Cd4ZnS3Se2 (R3m)

The starting structure is that of CdS (F-43m), with 2/5 of the S replaced by Se and 1/5 of the Cd replaced by Zn in one ordered arrangement.

How was it computed?
The geometry is from PBEsol (VASP, 450 eV cutoff) under symmetry constraints. Values from the machine-learned potential MACE-MPA-0 follow a separate relaxation.

Computing times, on virtual CPUs of a shared Intel Xeon server
Method | k-points | One run
PBEsol (VASP) | 6×6×6 | 3 min on 1 CPU
r2SCAN (VASP) | 6×6×6 | 17 min on 2 CPUs
HSE06 (VASP) | 4×4×4 | 11 min on 16 CPUs
MACE-MPA-0 | n/a | under 1 s on 1 CPU
One run is the wall time to compute the 10-atom cell from scratch, at fixed geometry with those k-points, plus any analysis of its bands, orbitals and charges, which differs between methods.

The formation energy's elemental references include the S8 molecule.

Where are the atoms?
The crystal is trigonal, R3m (No. 160, hexagonal axes), with a = 4.119 Å, c = 50.993 Å. Its sites are S 3a (0, 0, 0.0516), 3a (0, 0, 0.4514), 3a (0, 0, 0.6521); Zn 3a (0, 0, 0.7966); Se 3a (0, 0, 0.8444), 3a (0, 0, 0.2492); Cd 3a (0, 0, 0.0022), 3a (0, 0, 0.4018), 3a (0, 0, 0.1979), 3a (0, 0, 0.6029). Zn has 3 S at 2.45 and 1 Se at 2.44 Å.

What does the calculation predict?
Method | Formation energy (eV/atom) | Bulk modulus (GPa) | Shear modulus (GPa)
PBEsol | −0.592 | 59 | 18
MACE-MPA-0 | −0.633 | 47 | 15

What is known of its stability?
At 0 K, PBEsol finds no imaginary vibration at the zone centre.